Relaxed structures: C6H8N10O10

Hydrostatic pressure was applied to C6H8N10O10. The atoms and the lattice relaxed at each pressure.

C6H8N10O10 (P-1), relaxed in HSE06+D3 (VASP):
{"group": "P-1", "cell": {"a": 6.681, "b": 6.754, "c": 8.196, "alpha": 79.85, "beta": 76.41, "gamma": 73.95}, "sites": [["C", "2i", 0.0718, 0.1507, 0.2402], ["C", "2i", 0.2298, 0.2698, 0.2086], ["C", "2i", 0.4435, 0.4463, 0.0716], ["H", "2i", 0.288, 0.1415, 0.6714], ["H", "2i", 0.3346, 0.3748, 0.6581], ["H", "2i", 0.4503, 0.1752, 0.7857], ["H", "2i", 0.4724, 0.8182, 0.4238], ["N", "2i", 0.107, 0.7984, 0.6372], ["N", "2i", 0.1273, 0.9702, 0.1645], ["N", "2i", 0.3378, 0.2923, 0.313], ["N", "2i", 0.3999, 0.2183, 0.6735], ["N", "2i", 0.4756, 0.4088, 0.2246], ["O", "2i", 0.0062, 0.8577, 0.1776], ["O", "2i", 0.1448, 0.6289, 0.5832], ["O", "2i", 0.2235, 0.9202, 0.5789], ["O", "2i", 0.2882, 0.3677, 0.0515], ["O", "2i", 0.3115, 0.9299, 0.0777]]}

C6H8N10O10 (P-1), at 1.5 GPa, relaxed in HSE06+D3 (VASP):
{"group": "P-1", "cell": {"a": 6.568, "b": 6.622, "c": 7.944, "alpha": 79.98, "beta": 77.4, "gamma": 72.24}, "sites": [["C", "2i", 0.0667, 0.1543, 0.237], ["C", "2i", 0.2236, 0.2752, 0.208], ["C", "2i", 0.4411, 0.4485, 0.0725], ["H", "2i", 0.2842, 0.1398, 0.6739], ["H", "2i", 0.3309, 0.3761, 0.6608], ["H", "2i", 0.4445, 0.1708, 0.7987], ["H", "2i", 0.4701, 0.8278, 0.4158], ["N", "2i", 0.1088, 0.8002, 0.6315], ["N", "2i", 0.1283, 0.9699, 0.1572], ["N", "2i", 0.3339, 0.2934, 0.3181], ["N", "2i", 0.3974, 0.2145, 0.6804], ["N", "2i", 0.4741, 0.4082, 0.2305], ["O", "2i", 0.0142, 0.8482, 0.1753], ["O", "2i", 0.1488, 0.6304, 0.5691], ["O", "2i", 0.2204, 0.9271, 0.5738], ["O", "2i", 0.2823, 0.3746, 0.048], ["O", "2i", 0.3112, 0.9352, 0.0617]]}

C6H8N10O10 (P-1), at 1.5 GPa, relaxed in rVV10 (our DFT code):
{"group": "P-1", "cell": {"a": 6.561, "b": 6.63, "c": 7.916, "alpha": 79.96, "beta": 78.05, "gamma": 71.47}, "sites": [["C", "2i", 0.065, 0.1561, 0.2359], ["C", "2i", 0.2211, 0.2772, 0.2086], ["C", "2i", 0.4409, 0.4497, 0.0726], ["H", "2i", 0.2829, 0.1392, 0.6773], ["H", "2i", 0.3283, 0.3781, 0.6636], ["H", "2i", 0.448, 0.1691, 0.8031], ["H", "2i", 0.4699, 0.8288, 0.4142], ["N", "2i", 0.109, 0.8019, 0.628], ["N", "2i", 0.1285, 0.9697, 0.1536], ["N", "2i", 0.3335, 0.2935, 0.3214], ["N", "2i", 0.3972, 0.214, 0.6836], ["N", "2i", 0.4762, 0.4078, 0.2331], ["O", "2i", 0.0156, 0.8447, 0.1717], ["O", "2i", 0.1504, 0.6311, 0.5613], ["O", "2i", 0.2183, 0.9333, 0.5698], ["O", "2i", 0.2784, 0.3782, 0.0458], ["O", "2i", 0.3135, 0.9359, 0.0546]]}

C6H8N10O10 (P-1), at 1.5 GPa, relaxed in r2SCAN+D3(BJ) (our DFT code):
{"group": "P-1", "cell": {"a": 6.531, "b": 6.599, "c": 7.906, "alpha": 79.51, "beta": 77.65, "gamma": 71.36}, "sites": [["C", "2i", 0.0674, 0.1535, 0.236], ["C", "2i", 0.2238, 0.2742, 0.2083], ["C", "2i", 0.4414, 0.4488, 0.0726], ["H", "2i", 0.2845, 0.1402, 0.6763], ["H", "2i", 0.33, 0.3777, 0.6625], ["H", "2i", 0.4468, 0.1693, 0.802], ["H", "2i", 0.4687, 0.8287, 0.4139], ["N", "2i", 0.1074, 0.8046, 0.629], ["N", "2i", 0.1293, 0.9694, 0.1528], ["N", "2i", 0.3337, 0.2925, 0.3205], ["N", "2i", 0.3982, 0.2142, 0.6828], ["N", "2i", 0.4743, 0.4085, 0.2326], ["O", "2i", 0.0157, 0.8476, 0.1704], ["O", "2i", 0.1484, 0.6363, 0.5629], ["O", "2i", 0.217, 0.934, 0.5725], ["O", "2i", 0.2824, 0.3747, 0.0466], ["O", "2i", 0.3124, 0.9364, 0.0545]]}

C6H8N10O10 (P-1), at 3 GPa, relaxed in HSE06+D3 (VASP):
{"group": "P-1", "cell": {"a": 6.483, "b": 6.542, "c": 7.796, "alpha": 80.01, "beta": 78.13, "gamma": 71.28}, "sites": [["C", "2i", 0.0625, 0.1566, 0.2348], ["C", "2i", 0.2188, 0.2789, 0.2071], ["C", "2i", 0.4396, 0.4498, 0.0727], ["H", "2i", 0.2821, 0.1393, 0.6751], ["H", "2i", 0.329, 0.3775, 0.6622], ["H", "2i", 0.4425, 0.1684, 0.8056], ["H", "2i", 0.4683, 0.8325, 0.4117], ["N", "2i", 0.1108, 0.8009, 0.6291], ["N", "2i", 0.1282, 0.969, 0.1539], ["N", "2i", 0.3297, 0.2959, 0.3211], ["N", "2i", 0.3965, 0.2128, 0.684], ["N", "2i", 0.4722, 0.4091, 0.2342], ["O", "2i", 0.0194, 0.841, 0.1757], ["O", "2i", 0.1513, 0.6313, 0.5623], ["O", "2i", 0.2197, 0.9309, 0.5713], ["O", "2i", 0.2783, 0.3785, 0.0451], ["O", "2i", 0.3101, 0.9374, 0.0539]]}

C6H8N10O10 (P-1), at 3 GPa, relaxed in rVV10 (our DFT code):
{"group": "P-1", "cell": {"a": 6.488, "b": 6.549, "c": 7.777, "alpha": 79.72, "beta": 78.66, "gamma": 70.5}, "sites": [["C", "2i", 0.0606, 0.1577, 0.2334], ["C", "2i", 0.2151, 0.2811, 0.2074], ["C", "2i", 0.4387, 0.4513, 0.0728], ["H", "2i", 0.2819, 0.1384, 0.679], ["H", "2i", 0.3272, 0.3796, 0.6641], ["H", "2i", 0.4475, 0.1671, 0.8096], ["H", "2i", 0.4675, 0.8336, 0.4106], ["N", "2i", 0.1118, 0.8031, 0.6269], ["N", "2i", 0.1284, 0.968, 0.1506], ["N", "2i", 0.3263, 0.2974, 0.3245], ["N", "2i", 0.3974, 0.2123, 0.6869], ["N", "2i", 0.4707, 0.4109, 0.2374], ["O", "2i", 0.0213, 0.8361, 0.1729], ["O", "2i", 0.153, 0.6331, 0.5552], ["O", "2i", 0.2196, 0.937, 0.5694], ["O", "2i", 0.2752, 0.3813, 0.0422], ["O", "2i", 0.3119, 0.938, 0.0465]]}

C6H8N10O10 (P-1), at 3 GPa, relaxed in r2SCAN+D3(BJ) (our DFT code):
{"group": "P-1", "cell": {"a": 6.444, "b": 6.513, "c": 7.775, "alpha": 79.53, "beta": 78.31, "gamma": 70.36}, "sites": [["C", "2i", 0.0624, 0.1561, 0.2338], ["C", "2i", 0.2181, 0.2785, 0.2075], ["C", "2i", 0.4392, 0.4506, 0.0729], ["H", "2i", 0.283, 0.14, 0.6773], ["H", "2i", 0.3287, 0.3798, 0.6631], ["H", "2i", 0.4454, 0.1678, 0.8083], ["H", "2i", 0.4661, 0.8335, 0.4102], ["N", "2i", 0.1102, 0.8055, 0.6267], ["N", "2i", 0.1293, 0.9681, 0.1498], ["N", "2i", 0.3284, 0.2959, 0.3233], ["N", "2i", 0.398, 0.213, 0.686], ["N", "2i", 0.4714, 0.4103, 0.2361], ["O", "2i", 0.0215, 0.8391, 0.1712], ["O", "2i", 0.1516, 0.6376, 0.5556], ["O", "2i", 0.2176, 0.9378, 0.571], ["O", "2i", 0.278, 0.3788, 0.0439], ["O", "2i", 0.3112, 0.9389, 0.0468]]}

C6H8N10O10 (P-1), at 6 GPa, relaxed in HSE06+D3 (VASP):
{"group": "P-1", "cell": {"a": 6.318, "b": 6.431, "c": 7.61, "alpha": 80.37, "beta": 79.2, "gamma": 69.97}, "sites": [["C", "2i", 0.0548, 0.1593, 0.2315], ["C", "2i", 0.2111, 0.2841, 0.2054], ["C", "2i", 0.4371, 0.4519, 0.0728], ["H", "2i", 0.2764, 0.1442, 0.6754], ["H", "2i", 0.3304, 0.3818, 0.6633], ["H", "2i", 0.4397, 0.1668, 0.8143], ["H", "2i", 0.4642, 0.8403, 0.4063], ["N", "2i", 0.1149, 0.8031, 0.6254], ["N", "2i", 0.1279, 0.9664, 0.1496], ["N", "2i", 0.326, 0.298, 0.3238], ["N", "2i", 0.396, 0.2127, 0.6883], ["N", "2i", 0.4715, 0.4098, 0.238], ["O", "2i", 0.0276, 0.8285, 0.1774], ["O", "2i", 0.1558, 0.6337, 0.5518], ["O", "2i", 0.2204, 0.9375, 0.568], ["O", "2i", 0.2706, 0.3846, 0.0415], ["O", "2i", 0.3085, 0.9396, 0.0423]]}

C6H8N10O10 (P-1), at 6 GPa, relaxed in rVV10 (our DFT code):
{"group": "P-1", "cell": {"a": 6.329, "b": 6.446, "c": 7.605, "alpha": 80.25, "beta": 79.69, "gamma": 69.51}, "sites": [["C", "2i", 0.0515, 0.1619, 0.2299], ["C", "2i", 0.2068, 0.2874, 0.2055], ["C", "2i", 0.4361, 0.4536, 0.0728], ["H", "2i", 0.2768, 0.1428, 0.6799], ["H", "2i", 0.3289, 0.3838, 0.664], ["H", "2i", 0.4448, 0.1678, 0.8178], ["H", "2i", 0.463, 0.8409, 0.4054], ["N", "2i", 0.1161, 0.804, 0.6233], ["N", "2i", 0.1275, 0.9657, 0.1477], ["N", "2i", 0.3232, 0.2991, 0.3264], ["N", "2i", 0.3972, 0.2128, 0.6908], ["N", "2i", 0.4714, 0.4103, 0.2404], ["O", "2i", 0.0298, 0.8232, 0.1772], ["O", "2i", 0.1567, 0.6346, 0.5455], ["O", "2i", 0.2211, 0.9417, 0.5664], ["O", "2i", 0.2663, 0.3886, 0.0388], ["O", "2i", 0.309, 0.9408, 0.0365]]}

C6H8N10O10 (P-1), at 6 GPa, relaxed in r2SCAN+D3(BJ) (our DFT code):
{"group": "P-1", "cell": {"a": 6.294, "b": 6.403, "c": 7.594, "alpha": 79.9, "beta": 79.42, "gamma": 69.34}, "sites": [["C", "2i", 0.0542, 0.1593, 0.2305], ["C", "2i", 0.2101, 0.2841, 0.2058], ["C", "2i", 0.4367, 0.4529, 0.073], ["H", "2i", 0.2789, 0.1433, 0.6783], ["H", "2i", 0.3305, 0.3835, 0.6635], ["H", "2i", 0.4443, 0.1669, 0.8164], ["H", "2i", 0.4617, 0.8407, 0.4053], ["N", "2i", 0.1143, 0.8065, 0.6238], ["N", "2i", 0.1282, 0.9653, 0.1468], ["N", "2i", 0.3235, 0.2993, 0.3262], ["N", "2i", 0.3984, 0.2127, 0.6899], ["N", "2i", 0.4701, 0.4116, 0.24], ["O", "2i", 0.0292, 0.8257, 0.1748], ["O", "2i", 0.1546, 0.6392, 0.5468], ["O", "2i", 0.2194, 0.9424, 0.5687], ["O", "2i", 0.2705, 0.3845, 0.0401], ["O", "2i", 0.3081, 0.9409, 0.037]]}
